Crystal record: Zr3Mo2WC3N3 (P31m)

This crystal was built from ZrMoCN (P3m1; itself made from MoN by substitution) by replacing 33.3% of the Mo by W in an ordered pattern.

PBEsol: plane-wave DFT (Quantum ESPRESSO), gave the structure
PET-MAD-S 1.6: machine-learned potential, relaxed for itself

Computing times, on virtual CPUs of a shared server
Method | k-points | One run
PBEsol (Quantum ESPRESSO) | 7×7×6 | 2.1 min on 6 CPUs
r2SCAN (VASP) | 7×7×6 | not given
PET-MAD-S 1.6 | n/a | under 1 s on 1 CPU
One run is the wall time to compute the 12-atom cell from scratch, at fixed geometry with those k-points, plus any analysis of its bands, orbitals and charges, which differs between methods.

A machine-learned potential finds that this structure, once disturbed, distorts and gains at least 12 meV per atom. The density of states is a broadened average over interpolated bands, and can be 20% or more from the value at the Fermi level itself. The formation energy's elemental references include diamond-cubic C.

The crystal is trigonal (P31m). Its primitive cell in extended XYZ format, in Å:
12
Lattice="0 4.5263 -2.6133 0 -4.5263 -2.6133 -5.7472 0 0" pbc="T T T"
C -1.568 -3.018 -3.474
C -1.568 0.009 -3.49
C -1.568 -1.518 -0.876
N -4.21 -4.51 -2.604
N -4.21 -1.525 -2.604
N -4.21 1.509 -2.632
Zr -5.732 -3.018 -1.742
Zr -5.731 0 -1.742
Zr -5.731 3.018 -1.742
W -2.848 -3.018 -1.742
Mo -2.863 0 -1.742
Mo -2.863 3.018 -1.742

At 0 K, PET-MAD-S 1.6 finds it unstable, with imaginary vibration at the zone centre (down to 69i cm⁻¹).

Formation energy (eV/atom): PBEsol gives −0.543, PET-MAD-S 1.6 gives −0.580
Volume per atom (Å³): PBEsol gives 11.33, PET-MAD-S 1.6 gives 11.72
Density of states within 0.4 eV of E_F (states/eV per atom): PBEsol gives 0.59

It has no band gap in PBEsol, and the states at the Fermi level are mainly Zr d and Mo d.